Relaxed structures: CsI

The outermost plane of Cs on both faces of a (001) film of CsI was replaced by K, Rb or Tl. The film has 4 atoms in its cell. They relaxed, at the in-plane lattice that an earlier step gave it.

A (001) film of CsI, about 8 Å thick, relaxed in PBEsol (Quantum ESPRESSO):
4
Lattice="5.4053 0 0 0 5.4053 0 0 0 16.816" pbc="T T F"
I 0 0 6.513
Cs 2.703 2.703 6.553
Cs 0 0 10.263
I 2.703 2.703 10.303

A (001) film of CsI, about 8 Å thick, relaxed in PBE (GPAW):
4
Lattice="5.4053 0 0 0 5.4053 0 0 0 16.816" pbc="T T F"
I 0 0 6.427
Cs 2.703 2.703 6.496
Cs 0 0 10.32
I 2.703 2.703 10.389

A (001) film of CsI, about 8 Å thick, relaxed in r2SCAN (VASP):
4
Lattice="5.4053 0 0 0 5.4053 0 0 0 16.816" pbc="T T F"
I 0 0 6.472
Cs 2.703 2.703 6.49
Cs 0 0 10.326
I 2.703 2.703 10.344

A (001) film of CsI, about 8 Å thick, relaxed in LDA (CP2K):
4
Lattice="5.4053 0 0 0 5.4053 0 0 0 16.816" pbc="T T F"
I 0 0 6.572
Cs 2.703 2.703 6.573
Cs 0 0 10.243
I 2.703 2.703 10.244

A (001) film of CsI, about 8 Å thick, with K for the outermost Cs, relaxed in PBEsol (Quantum ESPRESSO):
4
Lattice="5.4053 0 0 0 5.4053 0 0 0 16.7988" pbc="T T F"
I 0 0 6.632
K 2.703 2.703 6.788
K 0 0 10.011
I 2.703 2.703 10.167

A (001) film of CsI, about 8 Å thick, with K for the outermost Cs, relaxed in PBE (GPAW):
4
Lattice="5.4053 0 0 0 5.4053 0 0 0 16.7988" pbc="T T F"
I 0 0 6.582
K 2.703 2.703 6.754
K 0 0 10.044
I 2.703 2.703 10.217

A (001) film of CsI, about 8 Å thick, with K for the outermost Cs, relaxed in r2SCAN (VASP):
4
Lattice="5.4053 0 0 0 5.4053 0 0 0 16.7988" pbc="T T F"
I 0 0 6.611
K 2.703 2.703 6.744
K 0 0 10.055
I 2.703 2.703 10.188

A (001) film of CsI, about 8 Å thick, with K for the outermost Cs, relaxed in LDA (CP2K):
4
Lattice="5.4053 0 0 0 5.4053 0 0 0 16.7988" pbc="T T F"
I 0 0 6.691
K 2.703 2.703 6.801
K 0 0 9.998
I 2.703 2.703 10.108

A (001) film of CsI, about 8 Å thick, with Rb for the outermost Cs, relaxed in PBEsol (Quantum ESPRESSO):
4
Lattice="5.4053 0 0 0 5.4053 0 0 0 16.7988" pbc="T T F"
I 0 0 6.568
Rb 2.703 2.703 6.674
Rb 0 0 10.125
I 2.703 2.703 10.231

A (001) film of CsI, about 8 Å thick, with Rb for the outermost Cs, relaxed in PBE (GPAW):
4
Lattice="5.4053 0 0 0 5.4053 0 0 0 16.7988" pbc="T T F"
I 0 0 6.504
Rb 2.703 2.703 6.632
Rb 0 0 10.167
I 2.703 2.703 10.294

A (001) film of CsI, about 8 Å thick, with Rb for the outermost Cs, relaxed in r2SCAN (VASP):
4
Lattice="5.4053 0 0 0 5.4053 0 0 0 16.7988" pbc="T T F"
I 0 0 6.538
Rb 2.703 2.703 6.63
Rb 0 0 10.168
I 2.703 2.703 10.26

A (001) film of CsI, about 8 Å thick, with Rb for the outermost Cs, relaxed in LDA (CP2K):
4
Lattice="5.4053 0 0 0 5.4053 0 0 0 16.7988" pbc="T T F"
I 0 0 6.617
Rb 2.703 2.703 6.689
Rb 0 0 10.11
I 2.703 2.703 10.182

A (001) film of CsI, about 8 Å thick, with Tl for the outermost Cs, relaxed in PBEsol (Quantum ESPRESSO):
4
Lattice="5.4053 0 0 0 5.4053 0 0 0 16.7988" pbc="T T F"
I 0 0 6.836
Tl 2.703 2.703 6.831
Tl 0 0 9.968
I 2.703 2.703 9.963

A (001) film of CsI, about 8 Å thick, with Tl for the outermost Cs, relaxed in PBE (GPAW):
4
Lattice="5.4053 0 0 0 5.4053 0 0 0 16.7988" pbc="T T F"
I 0 0 6.783
Tl 2.703 2.703 6.797
Tl 0 0 10.002
I 2.703 2.703 10.016

A (001) film of CsI, about 8 Å thick, with Tl for the outermost Cs, relaxed in r2SCAN (VASP):
4
Lattice="5.4053 0 0 0 5.4053 0 0 0 16.7988" pbc="T T F"
I 0 0 6.832
Tl 2.703 2.703 6.779
Tl 0 0 10.02
I 2.703 2.703 9.967

A (001) film of CsI, about 8 Å thick, with Tl for the outermost Cs, relaxed in LDA (CP2K):
4
Lattice="5.4053 0 0 0 5.4053 0 0 0 16.7988" pbc="T T F"
I 0 0 6.849
Tl 2.703 2.703 6.85
Tl 0 0 9.948
I 2.703 2.703 9.95
